Bi4Se4IBr3 (Pm)

This crystal was derived from BiSeI (Pnma) by replacing 75% of the I by Br in an ordered pattern.

Structure relaxed by r2SCAN in the program VASP. Also run on that structure: the hybrid HSE06 (VASP). Relaxed separately: PBEsol (VASP).

Computing times, on virtual CPUs of a shared AMD EPYC server
Method | k-points | One run
r2SCAN (VASP) | 3×6×2 | not given
r2SCAN (GPAW) | 3×6×2 | 6.8 min on 8 CPUs
PBEsol (VASP) | 3×6×2 | not given
MS2 (VASP) | 3×6×2 | not given
HSE06 (VASP) | 2×3×1 | not given
One run is the wall time to compute the 12-atom cell from scratch, at fixed geometry with those k-points, plus any analysis of its bands, orbitals and charges, which differs between methods.

A machine-learned potential finds that this structure, once disturbed, distorts and gains at least 10 meV per atom. Spin-orbit coupling is left out of the properties listed below, though the crystal holds Bi and I. The formation energy's elemental references include the Br2 molecule and the I2 molecule.

Property | r2SCAN | HSE06 | PBEsol
Band gap (eV) | 1.75 | 2.16 | 1.22
Formation energy (eV/atom) | −0.653 | n/a | −0.587
Volume per atom (Å³) | 32.73 | n/a | 30.20
Harmonic-mean electron mass (m_e) | 0.353 | n/a | 0.283
Harmonic-mean hole mass (m_e) | 1.20 | n/a | 0.72

In r2SCAN the gap is indirect; the valence edge is mainly Se p and I p; the conduction edge is mainly Bi p.

At 0 K, the machine-learned potential PET-OMAD-S finds no imaginary vibration in a supercell of 24 atoms.

The crystal is monoclinic (Pm). Its primitive cell in POSCAR format:
Bi4Se4IBr3
1.0
8.4697 0 -0.0624
0 4.1627 0
-0.0871 0 11.1408
Se I Br Bi
4 1 3 4
Direct
0.1784 0.25 0.0444
0.323 0.75 0.5318
0.6859 0.25 0.4535
0.8141 0.75 0.9655
0.4714 0.25 0.8093
0.0299 0.75 0.3014
0.9679 0.25 0.7043
0.5279 0.75 0.1957
0.1116 0.75 0.8749
0.8807 0.25 0.1343
0.6241 0.75 0.6222
0.3852 0.25 0.3626